Relaxed structures: BP

The crystal structure of BP was changed from wurtzite to WC type, P63/mmc, P-6m2 or Fmm2. The composition was held, and the atoms and the lattice relaxed within each structure's symmetry.

BP (P63mc), relaxed in PBE+D3(BJ):
{"group": "P6_3mc", "cell": {"a": 3.17, "c": 5.259}, "sites": [["B", "2b", "1/3", "2/3", 0.4995], ["P", "2b", "1/3", "2/3", 0.1255]]}

BP (P-6m2), started as WC type, unstable to distortion according to a learned potential, relaxed in PBE+D3(BJ):
{"group": "P-6m2", "cell": {"a": 2.982, "c": 2.605}, "sites": [["B", "1a", 0, 0, 0], ["P", "1d", "1/3", "2/3", 0.5]]}

BP (P-6m2), started as P-6m2, relaxed in PBE+D3(BJ):
{"group": "P-6m2", "cell": {"a": 3.198, "c": 6.976}, "sites": [["B", "1a", 0, 0, 0], ["B", "1d", "1/3", "2/3", 0.5], ["P", "1c", "1/3", "2/3", 0], ["P", "1f", "2/3", "1/3", 0.5]]}
